Relaxed structures: Hf4VC5

One point defect at a time was put into Hf4VC5: C vacancy (site 1 of 3); C vacancy (site 2 of 3); Hf vacancy (site 2 of 2). The perfect cell has 30 atoms. Its lattice was held, and the atoms relaxed.

Hf4VC5 (R-3m), relaxed in r2SCAN:
{"group": "R-3m", "cell": {"a": 3.223, "c": 39.204}, "sites": [["C", "3b", 0, 0, 0.5], ["C", "6c", 0, 0, 0.0978], ["C", "6c", 0, 0, 0.3041], ["Hf", "6c", 0, 0, 0.2011], ["Hf", "6c", 0, 0, 0.3966], ["V", "3a", 0, 0, 0]]}

A neutral C vacancy (site 1 of 3) in Hf4VC5 (R-3m), 30-atom cell, relaxed in r2SCAN:
29
Lattice="-4.8349 -2.7914 0 4.8349 -2.7914 0 1.6116 0.9305 13.068" pbc="T T T"
V -1.61 -2.79 0.013
C -3.222 -1.862 1.164
C 0 -1.861 1.163
C 3.223 -1.86 1.164
Hf 0.062 -3.757 2.411
Hf 3.224 -3.65 2.411
Hf 1.55 -0.966 2.412
C 1.611 -2.791 3.835
C 0 0 3.835
Hf 1.542 -4.613 5.231
Hf 3.223 -1.941 5.231
Hf 0.07 -1.821 5.232
C 0.005 -3.725 6.502
C 3.224 -3.716 6.502
C 1.606 -0.934 6.503
Hf -1.613 -2.792 7.896
Hf 1.612 -2.792 7.939
Hf 4.835 -2.79 7.939
C -3.223 -1.861 9.222
C 0 -1.861 9.227
C 3.223 -1.861 9.222
Hf -0.002 -3.718 10.604
Hf -1.609 -0.934 10.604
Hf 1.61 -0.931 10.603
C -1.618 -2.795 11.93
C 1.617 -2.794 11.932
C 4.835 -2.786 11.932
V -3.223 -1.863 13.031
V 3.222 -1.859 13.031

A neutral C vacancy (site 1 of 3) in Hf4VC5 (R-3m), 30-atom cell, relaxed in PBEsol:
29
Lattice="-4.8004 -2.7715 0 4.8004 -2.7715 0 1.6001 0.9238 12.9738" pbc="T T T"
V -1.599 -2.771 0.012
C 1.599 -4.618 1.145
C 0.002 -1.846 1.143
C 3.2 -1.85 1.145
Hf 0.057 -3.727 2.396
Hf 3.201 -3.63 2.396
Hf 1.544 -0.956 2.397
C 1.6 -2.771 3.805
C 0 0 3.805
Hf 1.537 -4.583 5.189
Hf 3.2 -1.921 5.189
Hf 0.063 -1.811 5.19
C 0.007 -3.699 6.458
C 3.201 -3.687 6.458
C 1.592 -0.928 6.459
Hf -1.601 -2.772 7.838
Hf 1.601 -2.772 7.877
Hf 4.8 -2.771 7.877
C -3.2 -1.847 9.162
C 0 -1.848 9.167
C 3.201 -1.848 9.162
Hf -0.001 -3.692 10.527
Hf -1.598 -0.926 10.527
Hf 1.599 -0.925 10.526
C -1.604 -2.774 11.854
C 1.604 -2.774 11.855
C 4.8 -2.767 11.855
V -3.2 -1.849 12.94
V 3.199 -1.847 12.94

A neutral C vacancy (site 2 of 3) in Hf4VC5 (R-3m), 30-atom cell, relaxed in r2SCAN:
29
Lattice="-4.8349 -2.7914 0 4.8349 -2.7914 0 1.6116 0.9305 13.068" pbc="T T T"
C 0 -1.861 1.156
C 3.224 -1.861 1.156
Hf -0.072 -3.681 2.539
Hf 1.611 -1.014 2.539
Hf -1.541 -0.889 2.543
C -1.606 -2.794 3.81
C 1.612 -2.786 3.81
C -0.005 -0.003 3.811
Hf -3.225 -1.862 5.176
Hf 0.001 -1.862 5.228
Hf 3.223 -1.86 5.228
C -0.002 -3.72 6.523
C -1.61 -0.929 6.533
C 1.612 -0.933 6.523
Hf -1.614 -2.785 7.882
Hf 1.616 -2.796 7.882
Hf -0.003 -0.001 7.882
C -3.228 -1.864 9.234
C 0.004 -1.864 9.237
C 3.223 -1.856 9.237
Hf 0 -3.721 10.507
Hf 1.612 -0.931 10.507
Hf -1.611 -0.93 10.638
C -1.613 -2.785 11.955
C 1.616 -2.796 11.955
C -0.006 -0.003 11.957
V 0.237 -1.995 13.013
V 3.225 -1.589 13.013
V 1.376 0.794 13.012

A neutral C vacancy (site 2 of 3) in Hf4VC5 (R-3m), 30-atom cell, relaxed in PBEsol:
29
Lattice="-4.8004 -2.7715 0 4.8004 -2.7715 0 1.6001 0.9238 12.9738" pbc="T T T"
C 0.001 -1.848 1.143
C 3.201 -1.847 1.143
Hf -0.066 -3.658 2.517
Hf 1.6 -1 2.517
Hf -1.534 -0.886 2.519
C -1.593 -2.775 3.782
C 1.601 -2.764 3.782
C -0.007 -0.004 3.782
Hf -3.202 -1.848 5.138
Hf 0.001 -1.848 5.188
Hf 3.2 -1.847 5.188
C -0.001 -3.694 6.477
C -1.599 -0.923 6.485
C 1.601 -0.926 6.477
Hf -1.602 -2.767 7.826
Hf 1.603 -2.776 7.826
Hf -0.002 -0.001 7.826
C 0.003 -1.85 9.171
C -3.204 -1.85 9.168
C 3.2 -1.844 9.171
Hf -0.001 -3.695 10.438
Hf 1.6 -0.925 10.438
Hf -1.6 -0.924 10.555
C -1.602 -2.761 11.874
C 1.609 -2.778 11.874
C -0.01 -0.006 11.876
V 0.223 -1.974 12.919
V 3.202 -1.592 12.919
V 1.379 0.796 12.918

A neutral Hf vacancy (site 2 of 2) in Hf4VC5 (R-3m), 30-atom cell, relaxed in r2SCAN:
29
Lattice="-4.8349 -2.7914 0 4.8349 -2.7914 0 1.6116 0.9305 13.068" pbc="T T T"
V 1.674 -2.833 0.073
V -1.617 -2.717 0.073
V -0.065 -0.038 0.073
C -3.283 -1.896 1.023
C 0.061 -1.896 1.023
C 3.224 -1.79 1.023
Hf -0.001 -3.721 2.536
Hf 1.611 -0.932 2.536
C -1.612 -2.901 3.86
C 1.517 -2.737 3.86
C 0.094 0.054 3.862
Hf 3.223 -1.885 5.162
Hf -3.203 -1.849 5.161
Hf -0.021 -1.849 5.162
C -1.613 -0.931 6.504
C 0 -3.721 6.551
C 1.612 -0.931 6.551
Hf -1.611 -2.805 7.883
Hf 1.6 -2.784 7.883
Hf 0.013 0.007 7.89
C -3.225 -1.862 9.238
C 0 -1.859 9.237
C 3.226 -1.862 9.237
Hf 0.001 -3.711 10.609
Hf -1.62 -0.935 10.597
Hf 1.622 -0.935 10.609
C -1.611 -2.79 11.898
C 1.613 -2.791 11.898
C 0.001 0.001 11.93

A neutral Hf vacancy (site 2 of 2) in Hf4VC5 (R-3m), 30-atom cell, relaxed in PBEsol:
29
Lattice="-4.8004 -2.7715 0 4.8004 -2.7715 0 1.6001 0.9238 12.9738" pbc="T T T"
V 1.666 -2.813 0.064
V -1.603 -2.694 0.064
V -0.068 -0.039 0.064
C -3.242 -1.872 1.028
C 0.043 -1.872 1.029
C 3.201 -1.799 1.029
Hf -0.001 -3.695 2.497
Hf 1.6 -0.925 2.497
C -1.6 -2.861 3.821
C 1.523 -2.727 3.821
C 0.077 0.044 3.823
Hf 3.2 -1.868 5.123
Hf -3.183 -1.838 5.123
Hf -0.017 -1.838 5.123
C 0 -3.695 6.496
C -1.601 -0.924 6.456
C 1.601 -0.924 6.496
Hf -1.6 -2.784 7.829
Hf 1.59 -2.765 7.829
Hf 0.011 0.006 7.834
C -3.203 -1.849 9.174
C 0 -1.845 9.174
C 3.202 -1.849 9.174
Hf 0.001 -3.685 10.535
Hf -1.608 -0.928 10.527
Hf 1.609 -0.928 10.535
C -1.6 -2.771 11.834
C 1.601 -2.771 11.834
C 0.001 0 11.853
